Crystal record: Pd2Au5AgHg (Cm)

This crystal was modelled from Pd2Au5Ag2 (C2/m) by replacing 50% of the Ag by Hg in an ordered pattern.

How was it computed?
VASP relaxed the cell in r2SCAN, with PBE PAW potentials (Pd, Ag, Au, Hg), a 450 eV cutoff, Gaussian smearing of 0.1 eV. A copy was also relaxed with PBEsol (VASP), the machine-learned potential PET-OMAD-S and SOGGA (VASP).

Computing times, on virtual CPUs of a shared Intel Xeon server
Method | k-points | One run
r2SCAN (VASP) | 9×9×4 | 3.9 min on 6 CPUs
PBEsol (VASP) | 9×9×4 | 2.8 min on 2 CPUs
SOGGA (VASP) | 9×9×4 | 3.7 min on 2 CPUs
PET-OMAD-S | n/a | under 1 s on 1 CPU
One run is the wall time to compute the 9-atom cell from scratch, at fixed geometry with those k-points, plus any analysis of its bands, orbitals and charges, which differs between methods.

SOGGA is a GGA for solids, which keeps the gradient expansion to second order. The density of states is a broadened average over interpolated bands, and can be 20% or more from the value at the Fermi level itself.

Where are the atoms?
The crystal is monoclinic (Cm). Its primitive cell in extended XYZ format, in Å:
9
Lattice="4.6075 -2.0726 -0.0533 4.6075 2.0726 -0.0533 -2.7506 0 8.1727" pbc="T T T"
Pd 2.739 0 0.864
Pd 3.716 0 7.203
Hg -1.793 0 5.497
Ag 8.269 0 2.579
Au 9.198 0 -0.065
Au 1.839 0 3.543
Au 4.636 0 4.445
Au 0.94 0 6.405
Au 5.528 0 1.687

What does the calculation predict?
Method | Formation energy (eV/atom) | Volume per atom (Å³) | Bulk modulus (GPa) | Density of states within 0.4 eV of E_F (states/eV per atom)
r2SCAN | −0.076 | 17.28 | n/a | 0.33
PBEsol | −0.072 | 16.68 | n/a | 0.34
PET-OMAD-S | −0.078 | 16.61 | 154 | n/a
SOGGA | −0.077 | 16.43 | n/a | 0.34

It has no band gap in r2SCAN.

What is known of its stability?
At 0 K, PET-OMAD-S finds no imaginary vibration in a supercell of 72 atoms.